Relaxed structures: Ru

Films of Ru with (10-10) faces were cut to different thicknesses. Each has the bulk's composition, and bare surfaces. The in-plane lattice was held at the bulk's, and all atoms relaxed.

The (10-10) surface of Ru (P63/mmc), 14.1 Å film, relaxed in PBE (Quantum ESPRESSO):
12
Lattice="2.7211 0 0 0 4.2978 0 0 0 25.561" pbc="T T F"
Ru 1.361 3.223 6.599
Ru 0 1.074 7.285
Ru 0 3.223 8.836
Ru 1.361 1.074 9.627
Ru 1.361 3.223 11.214
Ru 0 1.074 11.999
Ru 0 3.223 13.562
Ru 1.361 1.074 14.347
Ru 1.361 3.223 15.934
Ru 0 1.074 16.725
Ru 0 3.223 18.276
Ru 1.361 1.074 18.962

The (10-10) surface of Ru (P63/mmc), 18.8 Å film, relaxed in PBE (Quantum ESPRESSO):
16
Lattice="2.7211 0 0 0 4.2978 0 0 0 30.2714" pbc="T T F"
Ru 1.361 3.223 6.597
Ru 0 1.074 7.284
Ru 0 3.223 8.834
Ru 1.361 1.074 9.625
Ru 1.361 3.223 11.213
Ru 0 1.074 11.996
Ru 0 3.223 13.564
Ru 1.361 1.074 14.356
Ru 1.361 3.223 15.915
Ru 0 1.074 16.708
Ru 0 3.223 18.276
Ru 1.361 1.074 19.059
Ru 1.361 3.223 20.646
Ru 0 1.074 21.438
Ru 0 3.223 22.987
Ru 1.361 1.074 23.675
